Crystal record: Na3TaNb2O9 (Cm)

Na3TaNb2O9 was built from K3TaNb2O9 (Cm; itself made from KNbO3 by substitution) by replacing K by Na.

VASP relaxed the cell in PBEsol, with PBE PAW potentials (O, Na_pv, Nb_sv, Ta_pv), a 520 eV cutoff, Gaussian smearing of 0.02 eV. That geometry also served for the hybrid HSE06@PBE (GPAW) and r2SCAN (Quantum ESPRESSO).

Computing times, on virtual CPUs of a shared server
Method | k-points | One run
PBEsol (VASP) | 5×5×7 | not given
r2SCAN (Quantum ESPRESSO) | 5×5×7 | 16 min on 16 CPUs
HSE06@PBE (GPAW) | 3×3×4 | not given
One run is the wall time to compute the 15-atom cell from scratch, at fixed geometry with those k-points, plus any analysis of its bands, orbitals and charges, which differs between methods.

The crystal is monoclinic (Cm). Its primitive cell in POSCAR format:
Na3TaNb2O9
1.0
2.7911 8.3558 0.006
2.7911 -8.3558 0.006
-0.0138 0 -3.9677
O Na Nb Ta
9 3 2 1
Direct
0.8045 0.6352 0.5397
0.4677 0.4677 0.0317
0.6352 0.8045 0.5397
0.4704 0.9691 0.5401
0.1348 0.8007 0.0315
0.3011 0.1365 0.539
0.1365 0.3011 0.539
0.8007 0.1348 0.0315
0.9691 0.4704 0.5401
0.9966 0.9966 0.9908
0.6683 0.3334 0.9863
0.3334 0.6683 0.9863
0.1547 0.8212 0.5033
0.8212 0.1547 0.5033
0.4864 0.4864 0.5169

Ta has 6 O at 1.92 to 2.05 Å; Nb has 6 O at 1.87 to 2.10 Å.

Property | Method and value
Band gap (eV) | PBEsol gives 2.11, HSE06@PBE gives 4.01, r2SCAN gives 2.52
Formation energy (eV/atom) | PBEsol gives −2.631
Volume per atom (Å³) | PBEsol gives 12.34
Harmonic-mean electron mass (m_e) | PBEsol gives 0.501

In PBEsol the gap is indirect; the valence edge is mainly O p; the conduction edge is mainly Nb d and Ta d.

The machine-learned potential SevenNet-0 relaxes the crystal into a higher symmetry, or very nearly so.